Relaxed structures: MgNi2In4

Films of MgNi2In4 with (10-11) faces were cut to different thicknesses. Each has the bulk's composition, and bare surfaces. Indices refer to the conventional cell of the ordered crystal (R-3m). The in-plane lattice was held at the bulk's, and all atoms relaxed.

MgNi2In4 (R-3m), relaxed in PBEsol:
{"group": "R-3m", "cell": {"a": 4.295, "c": 26.73}, "sites": [["In", "6c", 0, 0, 0.1992], ["In", "6c", 0, 0, 0.4], ["Mg", "3a", 0, 0, 0], ["Ni", "6c", 0, 0, 0.0987]]}

The (10-11) surface of MgNi2In4 (R-3m), 3.7 Å film, relaxed in r2SCAN:
7
Lattice="9.315 0.0039 0 -1.0035 4.2017 0 0 0 15.9459" pbc="T T F"
In 6.205 3.703 6.719
In 3.2 0.764 7.244
Ni 5.726 1.367 7.575
Mg 8.311 1.985 7.973
Ni 1.581 2.598 8.371
In 4.106 3.201 8.702
In 1.101 0.263 9.227

The (10-11) surface of MgNi2In4 (R-3m), 3.7 Å film, relaxed in PBEsol:
7
Lattice="9.2487 0.001 0 -0.9976 4.1773 0 0 0 15.9459" pbc="T T F"
In 6.076 3.659 6.764
In 3.22 0.769 7.128
Ni 5.669 1.354 7.727
Mg 8.251 1.97 7.973
Ni 1.584 2.586 8.219
In 4.033 3.171 8.818
In 1.177 0.281 9.182

The (10-11) surface of MgNi2In4 (R-3m), 7.4 Å film, relaxed in r2SCAN:
14
Lattice="9.315 0.0039 0 -1.0035 4.2017 0 0 0 19.6293" pbc="T T F"
In 6.219 3.706 6.738
In 3.313 0.791 7.185
Ni 5.86 1.399 7.746
Mg 8.394 2.005 7.972
Ni 1.668 2.619 8.254
In 4.197 3.223 8.81
In 1.099 0.263 9.294
In 6.206 1.482 10.335
In 2.104 2.723 10.82
Ni 4.634 3.327 11.376
Mg 7.223 3.946 11.657
Ni 1.445 0.345 11.884
In 3.992 0.953 12.445
In 0.083 2.24 12.891

The (10-11) surface of MgNi2In4 (R-3m), 7.4 Å film, relaxed in PBEsol:
14
Lattice="9.2487 0.001 0 -0.9976 4.1773 0 0 0 19.6293" pbc="T T F"
In 6.165 3.68 6.717
In 3.262 0.779 7.198
Ni 5.804 1.386 7.735
Mg 8.332 1.99 7.975
Ni 1.648 2.601 8.263
In 4.165 3.202 8.808
In 1.076 0.257 9.32
In 6.176 1.475 10.309
In 2.09 2.707 10.821
Ni 4.608 3.308 11.366
Mg 7.172 3.92 11.654
Ni 1.449 0.346 11.894
In 3.991 0.953 12.431
In 0.09 2.229 12.912

The (10-11) surface of MgNi2In4 (R-3m), 11.1 Å film, relaxed in r2SCAN:
21
Lattice="9.315 0.0039 0 -1.0035 4.2017 0 0 0 23.3127" pbc="T T F"
In 6.135 3.686 6.581
In 3.292 0.786 7.282
Ni 5.833 1.393 7.636
Mg 8.383 2.002 7.906
Ni 1.66 2.617 8.341
In 4.207 3.225 8.815
In 1.078 0.257 9.31
In 6.279 1.5 10.214
In 2.122 2.728 10.919
Ni 4.779 3.362 11.385
Mg 7.306 3.966 11.656
Ni 1.522 0.363 11.927
In 4.179 0.998 12.393
In 0.021 2.226 13.098
In 5.223 3.468 14.003
In 2.094 0.5 14.497
Ni 4.641 1.108 14.972
Mg 7.233 1.727 15.407
Ni 0.468 2.333 15.677
In 3.009 2.939 16.031
In 0.166 0.04 16.732

The (10-11) surface of MgNi2In4 (R-3m), 11.1 Å film, relaxed in PBEsol:
21
Lattice="9.2487 0.001 0 -0.9976 4.1773 0 0 0 23.3127" pbc="T T F"
In 6.058 3.654 6.562
In 3.233 0.772 7.298
Ni 5.766 1.377 7.641
Mg 8.314 1.985 7.901
Ni 1.628 2.596 8.359
In 4.167 3.203 8.823
In 1.044 0.249 9.348
In 6.251 1.493 10.208
In 2.103 2.71 10.929
Ni 4.737 3.339 11.372
Mg 7.253 3.94 11.656
Ni 1.517 0.362 11.94
In 4.152 0.992 12.384
In 0.003 2.209 13.105
In 5.211 3.452 13.964
In 2.088 0.499 14.49
Ni 4.627 1.105 14.954
Mg 7.19 1.717 15.412
Ni 0.489 2.324 15.672
In 3.022 2.93 16.015
In 0.197 0.047 16.75
